HfNb3Al2C2 (P3m1)

HfNb3Al2C2 was modelled from TiNb3Al2C2 (P3m1; itself made from Nb2AlC by substitution) by replacing Ti by Hf.

Method
Structure relaxed by PBEsol in a DFT program. Relaxed separately: the machine-learned potential PET-MAD-S 1.6.

Computing times, on virtual CPUs of a shared Intel Xeon (Granite Rapids) server
Method | k-points | One run
PBEsol | 15×15×3 | 2.1 min on 1 CPU
r2SCAN | 15×15×3 | 72 s on 1 CPU
PET-MAD-S 1.6 | n/a | under 1 s on 1 CPU
One run is the wall time to compute the 8-atom cell from scratch, at fixed geometry with those k-points, plus any analysis of its bands, orbitals and charges, which differs between methods.

The formation energy's elemental references include diamond-cubic C. The resistivity is only the part that phonons cause in a perfect, ordered crystal, by the Boltzmann equation with harmonic phonons and no thermal expansion. In tests, half of 39 compounds measured 1.2 to 2 times PBEsol's, in part from their defects. A third measured more, carbides often several times as much, and a few somewhat less. Spin-orbit coupling is left out, and can matter with Hf: in tests with Ta, W, Re, Ir and Pt, leaving it out put the resistivity 4 to 36% low. The mean over directions is the inverse of the mean conductivity, and is near a polycrystal's value.

Structure
The crystal is trigonal (P3m1). Its primitive cell in fractional coordinates:
a, b, c = 3.122, 3.122, 13.996 Å; α, β, γ = 90°, 90°, 120°
C 0.3333 0.6667 0.0052
C 0.3333 0.6667 0.4979
Al 0.6667 0.3333 0.7437
Al 0 0 0.252
Hf 0 0 0.9126
Nb 0.6667 0.3333 0.093
Nb 0 0 0.5844
Nb 0.6667 0.3333 0.4111

Stability
At 0 K, PBEsol finds no imaginary vibration in a supercell of 144 atoms.

Properties
Property | PBEsol | PET-MAD-S 1.6
Formation energy (eV/atom) | −0.630 | −0.663
Volume per atom (Å³) | 14.77 | 14.98
Resistivity from phonons at 300 K (mean over directions), in μΩ cm | 28.5 | n/a
Bulk modulus (GPa) | 172 | 157

It has no band gap in PBEsol, and the states at the Fermi level are mainly Nb d.